Relaxed structures: Mg3YCu3

Films of Mg3YCu3 with (0001) faces were cut to different thicknesses. Each has the bulk's composition, and bare surfaces. Indices refer to the conventional cell of the ordered crystal (P63/m). The in-plane lattice was held at the bulk's, and all atoms relaxed.

Mg3YCu3 (P63/m), relaxed in PBEsol:
{"group": "P6_3/m", "cell": {"a": 8.218, "c": 4.359}, "sites": [["Cu", "6h", 0.0563, 0.4621, 0.75], ["Mg", "6h", 0.0335, 0.7695, 0.75], ["Y", "2c", "1/3", "2/3", 0.25]]}

Mg3YCu3 (P63/m), relaxed in r2SCAN+SOC:
{"group": "P6_3/m", "cell": {"a": 8.212, "c": 4.429}, "sites": [["Cu", "6h", 0.0556, 0.4613, 0.75], ["Mg", "6h", 0.0323, 0.7704, 0.75], ["Y", "2c", "1/3", "2/3", 0.25]]}

The (0001) surface of Mg3YCu3 (P63/m), 4.4 Å film, relaxed in r2SCAN:
14
Lattice="8.2125 0 0 -4.1062 7.1122 0 0 0 15.1801" pbc="T T F"
Mg 6.18 0 6.301
Mg 1.016 1.76 6.301
Mg -3.09 5.352 6.301
Cu 3.19 0 6.44
Cu -1.596 2.763 6.44
Cu 2.511 4.349 6.44
Y 4.106 2.371 7.59
Y 0 4.741 7.59
Cu 5.022 0 8.74
Cu 1.595 2.763 8.74
Cu -2.511 4.349 8.74
Mg 2.032 0 8.879
Mg -1.016 1.76 8.879
Mg 3.09 5.352 8.879

The (0001) surface of Mg3YCu3 (P63/m), 4.4 Å film, relaxed in PBEsol:
14
Lattice="8.2174 0 0 -4.1087 7.1165 0 0 0 15.1801" pbc="T T F"
Mg 1.022 1.772 6.288
Mg -3.085 5.345 6.288
Mg 2.063 7.116 6.288
Cu -1.598 2.773 6.491
Cu 2.506 4.346 6.491
Cu -0.908 7.114 6.491
Y 4.109 2.372 7.584
Y 0 4.744 7.596
Cu 5.017 0.003 8.689
Cu 1.603 2.77 8.689
Cu 5.706 4.344 8.689
Mg 2.045 0.001 8.892
Mg 7.194 1.771 8.892
Mg 3.087 5.345 8.892

The (0001) surface of Mg3YCu3 (P63/m), 6.5 Å film, relaxed in r2SCAN:
21
Lattice="8.2125 0 0 -4.1062 7.1122 0 0 0 17.3602" pbc="T T F"
Mg 0.764 1.724 6.344
Mg -2.995 5.588 6.344
Mg 2.231 6.912 6.344
Cu -1.301 3.465 6.578
Cu 1.756 4.253 6.578
Cu -0.455 6.507 6.578
Y 4.106 2.371 6.881
Mg 2.065 0.191 8.68
Cu 4.831 0.283 8.68
Mg 7.014 1.693 8.68
Cu 1.936 2.787 8.68
Cu 5.552 4.042 8.68
Y 0 4.741 8.68
Mg 3.239 5.228 8.68
Y 4.106 2.371 10.479
Cu -1.301 3.465 10.783
Cu 1.756 4.253 10.783
Cu -0.455 6.507 10.783
Mg 0.764 1.724 11.016
Mg -2.995 5.588 11.016
Mg 2.231 6.912 11.016

The (0001) surface of Mg3YCu3 (P63/m), 6.5 Å film, relaxed in PBEsol:
21
Lattice="8.2174 0 0 -4.1087 7.1165 0 0 0 17.3602" pbc="T T F"
Mg 0.766 1.731 6.365
Mg -2.992 5.587 6.365
Mg 2.226 6.914 6.365
Cu -1.304 3.478 6.6
Cu 1.749 4.249 6.6
Cu -0.445 6.506 6.6
Y 4.109 2.372 6.917
Mg 2.093 0.191 8.68
Cu 4.843 0.285 8.68
Mg 7.005 1.717 8.68
Cu 1.934 2.78 8.68
Cu 5.549 4.052 8.68
Y 0 4.744 8.68
Mg 3.228 5.208 8.68
Y 4.109 2.372 10.443
Cu -1.304 3.478 10.76
Cu 1.749 4.249 10.76
Cu -0.445 6.506 10.76
Mg 0.766 1.731 10.996
Mg -2.992 5.587 10.996
Mg 2.226 6.914 10.996

The (0001) surface of Mg3YCu3 (P63/m), 8.7 Å film, relaxed in r2SCAN:
28
Lattice="8.2125 0 0 -4.1062 7.1122 0 0 0 19.5403" pbc="T T F"
Mg 0.708 1.729 6.167
Mg -2.963 5.634 6.167
Mg 2.255 6.861 6.167
Cu -1.054 3.742 6.697
Cu 1.392 4.328 6.697
Cu -0.338 6.154 6.697
Y 4.106 2.371 6.754
Cu 4.969 0.2 8.447
Cu 1.794 2.709 8.447
Cu 5.555 4.204 8.447
Mg 2.076 0.115 8.585
Mg 7.075 1.74 8.585
Mg 3.168 5.257 8.585
Y 0 4.741 9.305
Y 4.106 2.371 10.235
Mg 0.938 1.856 10.956
Mg -2.968 5.372 10.956
Mg 2.03 6.997 10.956
Cu -1.449 2.909 11.093
Cu 2.312 4.403 11.093
Cu -0.863 6.913 11.093
Cu 4.445 0.958 12.843
Cu 2.714 2.784 12.843
Cu 5.16 3.37 12.843
Y 0 4.741 12.786
Mg 1.851 0.251 13.373
Mg 7.069 1.478 13.373
Mg 3.398 5.383 13.373

The (0001) surface of Mg3YCu3 (P63/m), 8.7 Å film, relaxed in PBEsol:
28
Lattice="8.2174 0 0 -4.1087 7.1165 0 0 0 19.5403" pbc="T T F"
Mg 0.734 1.735 6.219
Mg -2.973 5.613 6.219
Mg 2.239 6.885 6.219
Cu -1.052 3.742 6.721
Cu 1.395 4.334 6.721
Cu -0.342 6.157 6.721
Y 4.109 2.372 6.818
Cu 4.935 0.219 8.495
Cu 1.83 2.733 8.495
Cu 5.56 4.165 8.495
Mg 2.097 0.128 8.597
Mg 7.058 1.752 8.597
Mg 3.171 5.237 8.597
Y 0 4.744 9.267
Y 4.109 2.372 10.273
Mg 0.937 1.88 10.943
Mg -2.95 5.365 10.943
Mg 2.012 6.988 10.943
Cu -1.452 2.952 11.045
Cu 2.278 4.383 11.045
Cu -0.827 6.898 11.045
Y 0 4.744 12.722
Cu 4.451 0.959 12.819
Cu 2.714 2.782 12.819
Cu 5.161 3.375 12.819
Mg 1.87 0.232 13.322
Mg 7.082 1.503 13.322
Mg 3.374 5.382 13.322

The (0001) surface of Mg3YCu3 (P63/m), 10.9 Å film, relaxed in r2SCAN:
35
Lattice="8.2125 0 0 -4.1062 7.1122 0 0 0 21.7204" pbc="T T F"
Mg 0.731 1.736 6.262
Mg -2.968 5.611 6.262
Mg 2.237 6.877 6.262
Cu -1.109 3.715 6.625
Cu 1.443 4.294 6.625
Cu -0.334 6.215 6.625
Y 4.106 2.371 6.791
Mg 2.04 0.196 8.562
Cu 4.744 0.34 8.64
Mg 7.022 1.669 8.562
Cu 2.028 2.834 8.64
Cu 5.546 3.939 8.64
Mg 3.256 5.247 8.562
Y 0 4.741 8.997
Mg 0.832 1.801 10.86
Y 4.106 2.371 10.86
Cu -1.49 3.136 10.86
Cu 2.135 4.254 10.86
Mg -2.963 5.491 10.86
Cu -0.645 6.835 10.86
Mg 2.131 6.932 10.86
Y 0 4.741 12.723
Cu 4.744 0.34 13.08
Cu 2.028 2.834 13.08
Cu 5.546 3.939 13.08
Mg 2.04 0.196 13.158
Mg 7.022 1.669 13.158
Mg 3.256 5.247 13.158
Y 4.106 2.371 14.93
Cu -1.109 3.715 15.096
Cu 1.443 4.294 15.096
Cu -0.334 6.215 15.096
Mg 0.731 1.736 15.459
Mg -2.968 5.611 15.459
Mg 2.237 6.877 15.459

The (0001) surface of Mg3YCu3 (P63/m), 10.9 Å film, relaxed in PBEsol:
35
Lattice="8.2174 0 0 -4.1087 7.1165 0 0 0 21.7204" pbc="T T F"
Mg 0.744 1.743 6.31
Mg -2.972 5.601 6.31
Mg 2.227 6.89 6.31
Cu -1.101 3.724 6.677
Cu 1.434 4.302 6.677
Cu -0.334 6.208 6.677
Y 4.109 2.372 6.873
Mg 2.068 0.198 8.587
Mg 7.012 1.692 8.587
Mg 3.246 5.227 8.587
Cu 4.758 0.333 8.666
Cu 2.018 2.829 8.666
Cu 5.55 3.954 8.666
Y 0 4.744 9.03
Mg 0.826 1.81 10.86
Y 4.109 2.372 10.86
Cu -1.5 3.153 10.86
Cu 2.128 4.241 10.86
Mg -2.955 5.496 10.86
Cu -0.628 6.839 10.86
Mg 2.128 6.927 10.86
Y 0 4.744 12.691
Mg 2.068 0.198 13.134
Cu 4.758 0.333 13.055
Mg 7.012 1.692 13.134
Cu 2.018 2.829 13.055
Cu 5.55 3.954 13.055
Mg 3.246 5.227 13.134
Y 4.109 2.372 14.847
Cu -1.101 3.724 15.044
Cu 1.434 4.302 15.044
Cu -0.334 6.208 15.044
Mg 0.744 1.743 15.411
Mg -2.972 5.601 15.411
Mg 2.227 6.89 15.411

The (0001) surface of Mg3YCu3 (P63/m), 10.9 Å film, relaxed in r2SCAN+SOC:
35
Lattice="8.2123 0 0 -4.1062 7.1121 0 0 0 21.7204" pbc="T T F"
Mg 0.73 1.737 6.262
Mg -2.967 5.611 6.262
Mg 2.237 6.876 6.262
Cu -1.109 3.715 6.626
Cu 1.443 4.294 6.626
Cu -0.334 6.215 6.626
Y 4.106 2.371 6.788
Mg 2.04 0.196 8.562
Cu 4.743 0.341 8.64
Mg 7.023 1.668 8.562
Cu 2.03 2.834 8.64
Cu 5.546 3.937 8.64
Mg 3.256 5.248 8.562
Y 0 4.741 8.999
Mg 0.833 1.801 10.86
Y 4.106 2.371 10.86
Cu -1.49 3.134 10.86
Cu 2.137 4.255 10.86
Mg -2.963 5.49 10.86
Cu -0.647 6.835 10.86
Mg 2.13 6.933 10.86
Y 0 4.741 12.721
Cu 4.743 0.341 13.08
Cu 2.03 2.834 13.08
Cu 5.546 3.937 13.08
Mg 2.04 0.196 13.158
Mg 7.023 1.668 13.158
Mg 3.256 5.248 13.158
Y 4.106 2.371 14.932
Cu -1.109 3.715 15.094
Cu 1.443 4.294 15.094
Cu -0.334 6.215 15.094
Mg 0.73 1.737 15.459
Mg -2.967 5.611 15.459
Mg 2.237 6.876 15.459
